Relaxed structures: Ti6Ir7Al16

One point defect at a time was put into Ti6Ir7Al16: Ti vacancy; Ir vacancy (site 2 of 2); O interstitial. The perfect cell has 29 atoms. Its lattice was held, and the atoms relaxed.

Ti6Ir7Al16 (Fm-3m), relaxed in r2SCAN-L (VASP):
{"group": "Fm-3m", "cell": {"a": 12.087}, "sites": [["Al", "32f", 0.1205, 0.1205, 0.1205], ["Al", "32f", 0.158, 0.158, 0.342], ["Ir", "4a", 0, 0, 0], ["Ir", "24d", 0, 0.25, 0.25], ["Ti", "24e", 0, 0, 0.3235]]}

A neutral Ti vacancy in Ti6Ir7Al16 (Fm-3m), 29-atom cell, relaxed in r2SCAN (our DFT code):
{"group": "I4mm", "cell": {"a": 8.541, "c": 12.078}, "sites": [["Al", "8d", 0, 0.2364, 0.1252], ["Al", "8d", 0, 0.2443, 0.8766], ["Al", "8d", 0, 0.2804, 0.348], ["Al", "8d", 0, 0.3159, 0.6534], ["Ir", "2a", 0, 0, 0.9994], ["Ir", "4b", 0, 0.5, 0.4953], ["Ir", "8c", 0.2474, 0.2474, 0.749], ["Ti", "2a", 0, 0, 0.6442], ["Ti", "8c", 0.2196, 0.2196, 0.5088]]}

A neutral Ti vacancy in Ti6Ir7Al16 (Fm-3m), 29-atom cell, relaxed in PBEsol (our DFT code):
{"group": "I4mm", "cell": {"a": 8.521, "c": 12.05}, "sites": [["Al", "8d", 0, 0.236, 0.1241], ["Al", "8d", 0, 0.2448, 0.8763], ["Al", "8d", 0, 0.278, 0.3484], ["Al", "8d", 0, 0.3172, 0.6532], ["Ir", "2a", 0, 0, 0.9979], ["Ir", "4b", 0, 0.5, 0.4944], ["Ir", "8c", 0.2473, 0.2473, 0.7483], ["Ti", "2a", 0, 0, 0.6538], ["Ti", "8c", 0.2183, 0.2183, 0.509]]}

A neutral Ir vacancy (site 2 of 2) in Ti6Ir7Al16 (Fm-3m), 29-atom cell, relaxed in r2SCAN (our DFT code):
{"group": "Immm", "cell": {"a": 8.541, "b": 8.541, "c": 12.078}, "sites": [["Al", "8l", 0, 0.2424, 0.122], ["Al", "8l", 0, 0.3254, 0.3505], ["Al", "8m", 0.1805, 0.5, 0.1604], ["Al", "8m", 0.23, 0, 0.1259], ["Ir", "2a", 0, 0, 0], ["Ir", "2d", 0, 0.5, 0], ["Ir", "8k", 0.25, 0.25, 0.25], ["Ti", "4i", 0, 0, 0.3147], ["Ti", "8n", 0.1787, 0.1664, 0.5]]}

A neutral Ir vacancy (site 2 of 2) in Ti6Ir7Al16 (Fm-3m), 29-atom cell, relaxed in PBEsol (our DFT code):
{"group": "Immm", "cell": {"a": 8.521, "b": 8.521, "c": 12.05}, "sites": [["Al", "8l", 0, 0.2421, 0.1222], ["Al", "8l", 0, 0.3244, 0.3523], ["Al", "8m", 0.1814, 0.5, 0.1601], ["Al", "8m", 0.231, 0, 0.125], ["Ir", "2a", 0, 0, 0], ["Ir", "2d", 0, 0.5, 0], ["Ir", "8k", 0.25, 0.25, 0.25], ["Ti", "4i", 0, 0, 0.3146], ["Ti", "8n", 0.1795, 0.1662, 0.5]]}

A neutral Ir vacancy (site 2 of 2) in Ti6Ir7Al16 (Fm-3m), 29-atom cell, relaxed in r2SCAN-L (VASP):
{"group": "Immm", "cell": {"a": 8.546, "b": 8.546, "c": 12.087}, "sites": [["Al", "8l", 0, 0.2428, 0.1224], ["Al", "8l", 0, 0.3267, 0.3516], ["Al", "8m", 0.1814, 0.5, 0.1598], ["Al", "8m", 0.2311, 0, 0.126], ["Ir", "2a", 0, 0, 0], ["Ir", "2d", 0, 0.5, 0], ["Ir", "8k", 0.25, 0.25, 0.25], ["Ti", "4i", 0, 0, 0.3141], ["Ti", "8n", 0.1766, 0.1656, 0.5]]}

A neutral O interstitial in Ti6Ir7Al16 (Fm-3m), 29-atom cell, relaxed in r2SCAN (our DFT code):
{"group": "Fm-3m", "cell": {"a": 12.078}, "sites": [["Al", "32f", 0.1193, 0.1193, 0.1193], ["Al", "32f", 0.1629, 0.1629, 0.3371], ["Ir", "4a", 0, 0, 0], ["Ir", "24d", 0, 0.25, 0.25], ["O", "4b", 0, 0, 0.5], ["Ti", "24e", 0, 0, 0.3209]]}

A neutral O interstitial in Ti6Ir7Al16 (Fm-3m), 29-atom cell, relaxed in PBEsol (our DFT code):
{"group": "Fm-3m", "cell": {"a": 12.05}, "sites": [["Al", "32f", 0.1194, 0.1194, 0.1194], ["Al", "32f", 0.1617, 0.1617, 0.3383], ["Ir", "4a", 0, 0, 0], ["Ir", "24d", 0, 0.25, 0.25], ["O", "4b", 0, 0, 0.5], ["Ti", "24e", 0, 0, 0.3217]]}

A neutral O interstitial in Ti6Ir7Al16 (Fm-3m), 29-atom cell, relaxed in r2SCAN-L (VASP):
{"group": "Fm-3m", "cell": {"a": 12.087}, "sites": [["Al", "32f", 0.1196, 0.1196, 0.1196], ["Al", "32f", 0.1625, 0.1625, 0.3375], ["Ir", "4a", 0, 0, 0], ["Ir", "24d", 0, 0.25, 0.25], ["O", "4b", 0, 0, 0.5], ["Ti", "24e", 0, 0, 0.3214]]}
